Relaxed structures: YSc2N3

One point defect at a time was put into YSc2N3: Y vacancy; H interstitial. The perfect cell has 36 atoms. Its lattice was held, and the atoms relaxed.

YSc2N3 (P-3m1), relaxed in PBEsol (VASP):
{"group": "P-3m1", "cell": {"a": 3.256, "c": 15.949}, "sites": [["N", "2c", 0, 0, 0.2398], ["N", "2d", "1/3", "2/3", 0.42], ["N", "2d", "1/3", "2/3", 0.9201], ["Sc", "1a", 0, 0, 0], ["Sc", "1b", 0, 0, 0.5], ["Sc", "2d", "1/3", "2/3", 0.1597], ["Y", "2d", "1/3", "2/3", 0.6701]]}

A neutral Y vacancy in YSc2N3 (P-3m1), 36-atom cell, relaxed in PBEsol (VASP):
{"group": "P31m", "cell": {"a": 5.64, "c": 15.949}, "sites": [["N", "1a", 0, 0, 0.4198], ["N", "1a", 0, 0, 0.9208], ["N", "2b", "1/3", "2/3", 0.4168], ["N", "2b", "1/3", "2/3", 0.9238], ["N", "3c", 0, 0.333, 0.0803], ["N", "3c", 0, 0.3576, 0.574], ["N", "3c", 0, 0.6427, 0.767], ["N", "3c", 0, 0.6667, 0.2389], ["Sc", "1a", 0, 0, 0.1593], ["Sc", "2b", "1/3", "2/3", 0.1596], ["Sc", "3c", 0, 0.3254, 0.8366], ["Sc", "3c", 0, 0.6642, 0.9986], ["Sc", "3c", 0, 0.674, 0.5034], ["Y", "2b", "1/3", "2/3", 0.6701], ["Y", "3c", 0, 0.3343, 0.331]]}

A neutral H interstitial in YSc2N3 (P-3m1), 36-atom cell, relaxed in PBEsol (VASP):
37
Lattice="0 5.6399 0 -4.8843 -2.8199 0 0 0 15.9486" pbc="T T T"
Sc -3.256 0.031 -0.001
N -3.256 -1.828 1.301
N -4.881 0.975 1.285
N -1.631 0.975 1.285
Sc -0.123 1.903 2.484
Sc -3.256 1.972 2.532
Sc -1.505 4.723 2.484
H -3.256 -0.927 3.444
N -4.87 -2.79 3.822
N -1.642 2.85 3.822
N -3.256 0.037 3.86
Y -1.61 0.956 5.306
Y -0.018 3.776 5.306
Y -3.256 3.737 5.379
N -1.626 -0.926 6.709
N -3.256 1.882 6.707
N -0.002 1.894 6.709
Sc -3.256 0.017 8.012
Sc -0.006 0.011 8.02
Sc -1.622 2.831 8.02
N -3.256 -1.863 9.26
N -1.627 0.958 9.258
N -0.001 3.778 9.258
Y -1.629 -0.92 10.706
Y -3.256 1.902 10.706
Y 0 1.9 10.706
N -3.256 0.026 12.143
N 0 0.025 12.14
N -1.628 2.845 12.14
Sc -3.256 -1.847 13.393
Sc -4.883 0.967 13.396
Sc -1.629 0.967 13.396
N -1.625 -0.908 14.69
N -3.256 1.918 14.693
N -0.003 1.912 14.69
Sc -4.874 -2.78 15.906
Sc -1.639 2.86 15.906
